Tetragonal Ta2Nb2GeSi from first principles

This crystal was built from Ta2V2GeSi (P4mm) by replacing V by Nb.

We optimised the atoms and lattice with plane-wave r2SCAN in our DFT code, keeping the symmetry. For comparison we relaxed it with the hybrid HSE06 (our DFT code).

Computing times, on virtual CPUs of a shared AMD EPYC server
Method | k-points | One run
r2SCAN (our DFT code) | 11×11×6 | 58 s on 1 CPU
LAK (VASP) | 11×11×6 | not given
r2SCAN-L (VASP) | 11×11×6 | not given
HSEsol (our DFT code) | 9×9×5 | 60 s on 4 CPUs
HSE06 (our DFT code) | 9×9×5 | 59 s on 4 CPUs
PBEsol+DMFT (w2dynamics) | 12×12×6 | not given
One run is the wall time to compute the 6-atom cell from scratch, at fixed geometry with those k-points, plus any analysis of its bands, orbitals and charges, which differs between methods. DMFT's k-points and times are for primitive cells, which can have fewer atoms, and one run covers its bands and all the iterations of its loop.

The plasma energy is the unscreened one, from the bands' slopes on the Fermi surface, which was sampled on a fine grid of its own, and not on the k-mesh. It is not the plasmon's energy, which is shifted by transitions between bands. Among metals that have been measured, Drude fits to optical data mostly come within 10% of such values for simple and noble metals. They are up to about 40% lower for transition metals and their compounds, and lower still for strongly correlated ones. The mean over directions is a root mean square, and can be far from the value in any one direction: here the values in the basal plane and along c differ by a factor of up to 1.5. Spin-orbit coupling can matter with Ta: in tests on metals with 5d elements, it lowered the plasma energy by 5% typically and 17% at most. The product ρλ of resistivity and mean free path follows from the Fermi surface alone, which was sampled on a fine grid of its own, and not on the k-mesh. It assumes one mean free path λ for all electrons, and gives neither ρ nor λ by itself. The smaller it is, the less resistivity a thin film's or wire's surfaces add. As a guide to real films it is rough: among metals that have been measured, fits to resistivity against thickness match it for some, and are larger for most, at times tenfold. The mean over directions is a harmonic one, and can be far from the value in any one direction: here the values in the basal plane and along c differ by a factor of up to 1.7. Spin-orbit coupling can matter with Ta: in tests on W and Pt, it raised ρλ by 10 to 25%. HSE06 tends to make a metal's bands too wide and its moments too large, so a GGA is often nearer to measurement.

The crystal is tetragonal, P4mm (No. 99), with a = 3.727 Å, c = 7.217 Å. Its sites are Si 1b (1/2, 1/2, 0.918); Nb 2c (0, 1/2, 0.647); Ge 1a (0, 0, 0.366); Ta 1a (0, 0, 0.001), 1b (1/2, 1/2, 0.276).

Property | r2SCAN | HSE06
Formation energy (eV/atom) | −0.398 | −0.475
Volume per atom (Å³) | 16.71 | 16.59
Drude plasma energy (mean over directions), in eV | 4.57 | n/a
Resistivity times mean free path, ρλ (mean over directions), in 10⁻¹⁶ Ω m² | 13.6 | n/a

It has no band gap in r2SCAN, and the states at the Fermi level are mainly Ta d and Nb d. It has none in HSEsol or HSE06 either. Dynamical mean-field theory (PBEsol+DMFT in w2dynamics; U = 3 eV and J = 0.48 eV on Nb d) describes the paramagnet at 600 K. Such results depend on U and J. The paramagnet is a Fermi liquid. It has a mass enhancement of 1.0 and no large unscreened d moment.

At 0 K, PBEsol in our DFT code finds it unstable against strain, though HSE06 finds no imaginary vibration at the zone centre.